Relaxed structures: WS3

Sheets with different numbers of (001) layers were taken from layered WS3, stacked as in the bulk. Each sheet stands free in vacuum, and its atoms and in-plane lattice relaxed.

A sheet of WS3 (P4/ncc), 3 layers, relaxed in r2SCAN+D3(BJ) (VASP):
24
Lattice="5.7946 0 0 0 5.7946 0 0 0 29.9406" pbc="T T F"
S 4.346 1.449 6.489
W 4.346 1.449 8.595
S 0.647 0.641 9.232
S 2.25 2.257 9.232
S 5.154 3.544 9.232
S 3.538 5.147 9.232
W 1.449 4.346 9.886
S 1.449 4.346 11.995
S 4.346 1.449 12.229
W 4.346 1.449 14.338
S 2.25 0.647 14.97
S 0.647 2.25 14.97
S 3.545 3.545 14.97
S 5.147 5.147 14.97
W 1.449 4.346 15.602
S 1.449 4.346 17.711
S 4.346 1.449 17.945
W 4.346 1.449 20.055
S 0.641 0.647 20.708
S 2.257 2.25 20.708
S 5.147 3.538 20.708
S 3.544 5.154 20.708
W 1.449 4.346 21.345
S 1.449 4.346 23.451

A sheet of WS3 (P4/ncc), 3 layers, relaxed in rev-vdW-DF2 (Quantum ESPRESSO):
24
Lattice="5.8364 0 0 0 5.8364 0 0 0 29.9406" pbc="T T F"
S 4.377 1.459 6.478
W 4.377 1.459 8.598
S 0.639 0.634 9.235
S 2.279 2.285 9.235
S 5.203 3.557 9.235
S 3.552 5.197 9.235
W 1.459 4.377 9.884
S 1.459 4.377 12.009
S 4.377 1.459 12.214
W 4.377 1.459 14.338
S 2.279 0.64 14.97
S 0.64 2.279 14.97
S 3.558 3.558 14.97
S 5.197 5.197 14.97
W 1.459 4.377 15.602
S 1.459 4.377 17.727
S 4.377 1.459 17.932
W 4.377 1.459 20.057
S 0.634 0.639 20.706
S 2.285 2.279 20.706
S 5.197 3.552 20.706
S 3.557 5.203 20.706
W 1.459 4.377 21.343
S 1.459 4.377 23.462
